Relaxed structures: BaSrSi

In BaSrSi, every Si atom was replaced by Ge, Sn or Pb. Each began in the structure of BaSrSi, and the atoms and the lattice relaxed within its symmetry.

BaSrSi (F-43m), relaxed in LDA (GPAW):
{"group": "F-43m", "cell": {"a": 7.628}, "sites": [["Ba", "4a", 0, 0, 0], ["Si", "4c", 0.25, 0.25, 0.25], ["Sr", "4b", 0, 0, 0.5]]}

BaSrSi (F-43m), relaxed in MS-PBEl (VASP):
{"group": "F-43m", "cell": {"a": 7.887}, "sites": [["Ba", "4a", 0, 0, 0], ["Si", "4c", 0.25, 0.25, 0.25], ["Sr", "4b", 0, 0, 0.5]]}

BaSrSi (F-43m), relaxed in LC-ωPBE (VASP):
{"group": "F-43m", "cell": {"a": 7.805}, "sites": [["Ba", "4a", 0, 0, 0], ["Si", "4c", 0.25, 0.25, 0.25], ["Sr", "4b", 0, 0, 0.5]]}

BaSrGe (F-43m), relaxed in LDA (GPAW):
{"group": "F-43m", "cell": {"a": 7.656}, "sites": [["Ba", "4a", 0, 0, 0], ["Ge", "4c", 0.25, 0.25, 0.25], ["Sr", "4b", 0, 0, 0.5]]}

BaSrGe (F-43m), relaxed in MS-PBEl (VASP):
{"group": "F-43m", "cell": {"a": 7.952}, "sites": [["Ba", "4a", 0, 0, 0], ["Ge", "4c", 0.25, 0.25, 0.25], ["Sr", "4b", 0, 0, 0.5]]}

BaSrGe (F-43m), relaxed in LC-ωPBE (VASP):
{"group": "F-43m", "cell": {"a": 7.819}, "sites": [["Ba", "4a", 0, 0, 0], ["Ge", "4c", 0.25, 0.25, 0.25], ["Sr", "4b", 0, 0, 0.5]]}

BaSrSn (F-43m), relaxed in LDA (GPAW):
{"group": "F-43m", "cell": {"a": 8.018}, "sites": [["Ba", "4a", 0, 0, 0], ["Sn", "4c", 0.25, 0.25, 0.25], ["Sr", "4b", 0, 0, 0.5]]}

BaSrSn (F-43m), relaxed in MS-PBEl (VASP):
{"group": "F-43m", "cell": {"a": 8.285}, "sites": [["Ba", "4a", 0, 0, 0], ["Sn", "4c", 0.25, 0.25, 0.25], ["Sr", "4b", 0, 0, 0.5]]}

BaSrSn (F-43m), relaxed in LC-ωPBE (VASP):
{"group": "F-43m", "cell": {"a": 8.189}, "sites": [["Ba", "4a", 0, 0, 0], ["Sn", "4c", 0.25, 0.25, 0.25], ["Sr", "4b", 0, 0, 0.5]]}

BaSrPb (F-43m), relaxed in PBEsol (VASP):
{"group": "F-43m", "cell": {"a": 8.189}, "sites": [["Ba", "4a", 0, 0, 0], ["Pb", "4c", 0.25, 0.25, 0.25], ["Sr", "4b", 0, 0, 0.5]]}

BaSrPb (F-43m), relaxed in LDA (GPAW):
{"group": "F-43m", "cell": {"a": 8.079}, "sites": [["Ba", "4a", 0, 0, 0], ["Pb", "4c", 0.25, 0.25, 0.25], ["Sr", "4b", 0, 0, 0.5]]}

BaSrPb (F-43m), relaxed in MS-PBEl (VASP):
{"group": "F-43m", "cell": {"a": 8.358}, "sites": [["Ba", "4a", 0, 0, 0], ["Pb", "4c", 0.25, 0.25, 0.25], ["Sr", "4b", 0, 0, 0.5]]}

BaSrPb (F-43m), relaxed in LC-ωPBE (VASP):
{"group": "F-43m", "cell": {"a": 8.222}, "sites": [["Ba", "4a", 0, 0, 0], ["Pb", "4c", 0.25, 0.25, 0.25], ["Sr", "4b", 0, 0, 0.5]]}

BaSrPb (F-43m), relaxed in HSE06 (VASP):
{"group": "F-43m", "cell": {"a": 8.3}, "sites": [["Ba", "4a", 0, 0, 0], ["Pb", "4c", 0.25, 0.25, 0.25], ["Sr", "4b", 0, 0, 0.5]]}

BaSrGe (F-43m), held on the lattice of BaSrSi, relaxed in r2SCAN (VASP):
{"group": "F-43m", "cell": {"a": 7.838}, "sites": [["Ba", "4a", 0, 0, 0], ["Ge", "4c", 0.25, 0.25, 0.25], ["Sr", "4b", 0, 0, 0.5]]}

BaSrGe (F-43m), held on the lattice of BaSrSi, relaxed in LDA (GPAW):
{"group": "F-43m", "cell": {"a": 7.628}, "sites": [["Ba", "4a", 0, 0, 0], ["Ge", "4c", 0.25, 0.25, 0.25], ["Sr", "4b", 0, 0, 0.5]]}

BaSrGe (F-43m), held on the lattice of BaSrSi, relaxed in MS-PBEl (VASP):
{"group": "F-43m", "cell": {"a": 7.887}, "sites": [["Ba", "4a", 0, 0, 0], ["Ge", "4c", 0.25, 0.25, 0.25], ["Sr", "4b", 0, 0, 0.5]]}

BaSrGe (F-43m), held on the lattice of BaSrSi, relaxed in LC-ωPBE (VASP):
{"group": "F-43m", "cell": {"a": 7.803}, "sites": [["Ba", "4a", 0, 0, 0], ["Ge", "4c", 0.25, 0.25, 0.25], ["Sr", "4b", 0, 0, 0.5]]}
